Relaxed structures: CaZnOS

A uniaxial stress strained CaZnOS along [11-20]. Positive strain is tensile. The atoms and the rest of the lattice relaxed, so that the only stress is the imposed one.

CaZnOS (P63mc), relaxed in SCAN+rVV10 (VASP):
{"group": "P6_3mc", "cell": {"a": 3.737, "c": 11.304}, "sites": [["Ca", "2b", "1/3", "2/3", 0.999], ["O", "2a", 0, 0, 0.0614], ["S", "2b", "1/3", "2/3", 0.311], ["Zn", "2a", 0, 0, 0.2289]]}

CaZnOS (P63mc), relaxed in r2SCAN+D3(BJ) (our DFT code):
{"group": "P6_3mc", "cell": {"a": 3.733, "c": 11.254}, "sites": [["Ca", "2b", "1/3", "2/3", 0.9992], ["O", "2a", 0, 0, 0.061], ["S", "2b", "1/3", "2/3", 0.311], ["Zn", "2a", 0, 0, 0.2291]]}

CaZnOS (P63mc), relaxed in LDA (SIESTA):
{"group": "P6_3mc", "cell": {"a": 3.7, "c": 11.072}, "sites": [["Ca", "2b", "1/3", "2/3", 0.9992], ["O", "2a", 0, 0, 0.0587], ["S", "2b", "1/3", "2/3", 0.3135], ["Zn", "2a", 0, 0, 0.2288]]}

CaZnOS (P63mc), -1.5% uniaxial strain along [11-20], relaxed in r2SCAN (our DFT code):
{"group": "Cmc2_1", "cell": {"a": 3.694, "b": 6.524, "c": 11.39}, "sites": [["Ca", "4a", 0, 0.3326, 0.5009], ["O", "4a", 0, 0.0016, 0.4381], ["S", "4a", 0, 0.3318, 0.1891], ["Zn", "4a", 0, 0.0011, 0.2716]]}

CaZnOS (P63mc), -1.5% uniaxial strain along [11-20], relaxed in PBEsol (our DFT code):
{"group": "Cmc2_1", "cell": {"a": 3.67, "b": 6.484, "c": 11.307}, "sites": [["Ca", "4a", 0, 0.3326, 0.5009], ["O", "4a", 0, 0.0017, 0.439], ["S", "4a", 0, 0.3318, 0.1885], ["Zn", "4a", 0, 0.0012, 0.2713]]}

CaZnOS (P63mc), -1.5% uniaxial strain along [11-20], relaxed in SCAN+rVV10 (VASP):
{"group": "Cmc2_1", "cell": {"a": 3.681, "b": 6.505, "c": 11.343}, "sites": [["Ca", "4a", 0, 0.3321, 0.5018], ["O", "4a", 0, 0.0016, 0.4381], ["S", "4a", 0, 0.3334, 0.1886], ["Zn", "4a", 0, 0.003, 0.2712]]}

CaZnOS (P63mc), -1.5% uniaxial strain along [11-20], relaxed in r2SCAN+D3(BJ) (our DFT code):
{"group": "Cmc2_1", "cell": {"a": 3.677, "b": 6.494, "c": 11.312}, "sites": [["Ca", "4a", 0, 0.3328, 0.5015], ["O", "4a", 0, 0.0019, 0.4384], ["S", "4a", 0, 0.332, 0.1885], ["Zn", "4a", 0, 0.0013, 0.2713]]}

CaZnOS (P63mc), -1.5% uniaxial strain along [11-20], relaxed in LDA (SIESTA):
{"group": "Cmc2_1", "cell": {"a": 3.644, "b": 6.437, "c": 11.135}, "sites": [["Ca", "4a", 0, 0.333, 0.5015], ["O", "4a", 0, 0.0022, 0.4406], ["S", "4a", 0, 0.3324, 0.186], ["Zn", "4a", 0, 0.0019, 0.2716]]}

CaZnOS (P63mc), -0.75% uniaxial strain along [11-20], relaxed in r2SCAN (our DFT code):
{"group": "Cmc2_1", "cell": {"a": 3.722, "b": 6.51, "c": 11.362}, "sites": [["Ca", "4a", 0, 0.3329, 0.5006], ["O", "4a", 0, 0.0008, 0.4384], ["S", "4a", 0, 0.3325, 0.1893], ["Zn", "4a", 0, 0.0005, 0.2714]]}

CaZnOS (P63mc), -0.75% uniaxial strain along [11-20], relaxed in PBEsol (our DFT code):
{"group": "Cmc2_1", "cell": {"a": 3.698, "b": 6.469, "c": 11.278}, "sites": [["Ca", "4a", 0, 0.3329, 0.5006], ["O", "4a", 0, 0.0008, 0.4393], ["S", "4a", 0, 0.3325, 0.1887], ["Zn", "4a", 0, 0.0006, 0.2711]]}

CaZnOS (P63mc), -0.75% uniaxial strain along [11-20], relaxed in SCAN+rVV10 (VASP):
{"group": "Cmc2_1", "cell": {"a": 3.709, "b": 6.492, "c": 11.304}, "sites": [["Ca", "4a", 0, 0.3327, 0.5014], ["O", "4a", 0, 0.001, 0.4385], ["S", "4a", 0, 0.3354, 0.189], ["Zn", "4a", 0, 0.0042, 0.2707]]}

CaZnOS (P63mc), -0.75% uniaxial strain along [11-20], relaxed in r2SCAN+D3(BJ) (our DFT code):
{"group": "Cmc2_1", "cell": {"a": 3.705, "b": 6.48, "c": 11.283}, "sites": [["Ca", "4a", 0, 0.333, 0.5012], ["O", "4a", 0, 0.0009, 0.4387], ["S", "4a", 0, 0.3326, 0.1887], ["Zn", "4a", 0, 0.0006, 0.2711]]}

CaZnOS (P63mc), -0.75% uniaxial strain along [11-20], relaxed in LDA (SIESTA):
{"group": "Cmc2_1", "cell": {"a": 3.672, "b": 6.423, "c": 11.103}, "sites": [["Ca", "4a", 0, 0.3332, 0.5011], ["O", "4a", 0, 0.0011, 0.4409], ["S", "4a", 0, 0.3329, 0.1862], ["Zn", "4a", 0, 0.001, 0.2714]]}

CaZnOS (P63mc), +0.75% uniaxial strain along [11-20], relaxed in r2SCAN (our DFT code):
{"group": "Cmc2_1", "cell": {"a": 3.778, "b": 6.481, "c": 11.306}, "sites": [["Ca", "4a", 0, 0.3338, 0.9998], ["O", "4a", 0, 0.0008, 0.4389], ["S", "4a", 0, 0.3342, 0.6899], ["Zn", "4a", 0, 0.0004, 0.2711]]}

CaZnOS (P63mc), +0.75% uniaxial strain along [11-20], relaxed in PBEsol (our DFT code):
{"group": "Cmc2_1", "cell": {"a": 3.754, "b": 6.44, "c": 11.222}, "sites": [["Ca", "4a", 0, 0.3338, 0.9998], ["O", "4a", 0, 0.0008, 0.4398], ["S", "4a", 0, 0.3342, 0.6893], ["Zn", "4a", 0, 0.0005, 0.2708]]}

CaZnOS (P63mc), +0.75% uniaxial strain along [11-20], relaxed in SCAN+rVV10 (VASP):
{"group": "Cmc2_1", "cell": {"a": 3.765, "b": 6.456, "c": 11.272}, "sites": [["Ca", "4a", 0, 0.3321, 0.0006], ["O", "4a", 0, 0.0025, 0.4389], ["S", "4a", 0, 0.3322, 0.6893], ["Zn", "4a", 0, 0.0031, 0.271]]}

CaZnOS (P63mc), +0.75% uniaxial strain along [11-20], relaxed in r2SCAN+D3(BJ) (our DFT code):
{"group": "Cmc2_1", "cell": {"a": 3.761, "b": 6.452, "c": 11.225}, "sites": [["Ca", "4a", 0, 0.3337, 0.0004], ["O", "4a", 0, 0.0009, 0.4393], ["S", "4a", 0, 0.3341, 0.6893], ["Zn", "4a", 0, 0.0006, 0.2708]]}

CaZnOS (P63mc), +0.75% uniaxial strain along [11-20], relaxed in LDA (SIESTA):
{"group": "Cmc2_1", "cell": {"a": 3.727, "b": 6.393, "c": 11.041}, "sites": [["Ca", "4a", 0, 0.3336, 0.0004], ["O", "4a", 0, 0.001, 0.4416], ["S", "4a", 0, 0.3338, 0.6867], ["Zn", "4a", 0, 0.001, 0.271]]}

CaZnOS (P63mc), +1.5% uniaxial strain along [11-20], relaxed in r2SCAN (our DFT code):
{"group": "Cmc2_1", "cell": {"a": 3.806, "b": 6.466, "c": 11.279}, "sites": [["Ca", "4a", 0, 0.3343, 0.9994], ["O", "4a", 0, 0.0015, 0.4392], ["S", "4a", 0, 0.3351, 0.6902], ["Zn", "4a", 0, 0.0008, 0.2709]]}

CaZnOS (P63mc), +1.5% uniaxial strain along [11-20], relaxed in PBEsol (our DFT code):
{"group": "Cmc2_1", "cell": {"a": 3.782, "b": 6.425, "c": 11.194}, "sites": [["Ca", "4a", 0, 0.3342, 0.9994], ["O", "4a", 0, 0.0016, 0.4401], ["S", "4a", 0, 0.3351, 0.6896], ["Zn", "4a", 0, 0.0009, 0.2706]]}

CaZnOS (P63mc), +1.5% uniaxial strain along [11-20], relaxed in SCAN+rVV10 (VASP):
{"group": "Cmc2_1", "cell": {"a": 3.793, "b": 6.444, "c": 11.234}, "sites": [["Ca", "4a", 0, 0.3321, 0.0001], ["O", "4a", 0, 0.0037, 0.4393], ["S", "4a", 0, 0.333, 0.6897], ["Zn", "4a", 0, 0.0037, 0.2706]]}

CaZnOS (P63mc), +1.5% uniaxial strain along [11-20], relaxed in r2SCAN+D3(BJ) (our DFT code):
{"group": "Cmc2_1", "cell": {"a": 3.789, "b": 6.437, "c": 11.196}, "sites": [["Ca", "4a", 0, 0.334, 0], ["O", "4a", 0, 0.0018, 0.4396], ["S", "4a", 0, 0.3349, 0.6896], ["Zn", "4a", 0, 0.0011, 0.2706]]}

CaZnOS (P63mc), +1.5% uniaxial strain along [11-20], relaxed in LDA (SIESTA):
{"group": "Cmc2_1", "cell": {"a": 3.755, "b": 6.379, "c": 11.01}, "sites": [["Ca", "4a", 0, 0.3339, 0], ["O", "4a", 0, 0.002, 0.4419], ["S", "4a", 0, 0.3344, 0.687], ["Zn", "4a", 0, 0.0018, 0.2708]]}

CaZnOS (P63mc), +1.5% uniaxial strain along [11-20], other dimensions held, relaxed in r2SCAN (our DFT code):
{"group": "Cmc2_1", "cell": {"a": 3.806, "b": 6.495, "c": 11.334}, "sites": [["Ca", "4a", 0, 0.3342, 0.9991], ["O", "4a", 0, 0.001, 0.4389], ["S", "4a", 0, 0.3348, 0.6905], ["Zn", "4a", 0, 0.0005, 0.2712]]}

CaZnOS (P63mc), +1.5% uniaxial strain along [11-20], other dimensions held, relaxed in PBEsol (our DFT code):
{"group": "Cmc2_1", "cell": {"a": 3.782, "b": 6.454, "c": 11.25}, "sites": [["Ca", "4a", 0, 0.3342, 0.9991], ["O", "4a", 0, 0.0011, 0.4398], ["S", "4a", 0, 0.3348, 0.69], ["Zn", "4a", 0, 0.0006, 0.2708]]}

CaZnOS (P63mc), +1.5% uniaxial strain along [11-20], other dimensions held, relaxed in SCAN+rVV10 (VASP):
{"group": "Cmc2_1", "cell": {"a": 3.793, "b": 6.473, "c": 11.302}, "sites": [["Ca", "4a", 0, 0.334, 0.9999], ["O", "4a", 0, 0.0013, 0.4389], ["S", "4a", 0, 0.3343, 0.6898], ["Zn", "4a", 0, 0.0011, 0.2711]]}

CaZnOS (P63mc), +1.5% uniaxial strain along [11-20], other dimensions held, relaxed in r2SCAN+D3(BJ) (our DFT code):
{"group": "Cmc2_1", "cell": {"a": 3.789, "b": 6.466, "c": 11.254}, "sites": [["Ca", "4a", 0, 0.334, 0.9997], ["O", "4a", 0, 0.0012, 0.4393], ["S", "4a", 0, 0.3346, 0.6898], ["Zn", "4a", 0, 0.0007, 0.2708]]}

CaZnOS (P63mc), +1.5% uniaxial strain along [11-20], other dimensions held, relaxed in LDA (SIESTA):
{"group": "Cmc2_1", "cell": {"a": 3.755, "b": 6.408, "c": 11.072}, "sites": [["Ca", "4a", 0, 0.3339, 0.9997], ["O", "4a", 0, 0.0014, 0.4415], ["S", "4a", 0, 0.3344, 0.6874], ["Zn", "4a", 0, 0.0011, 0.2711]]}
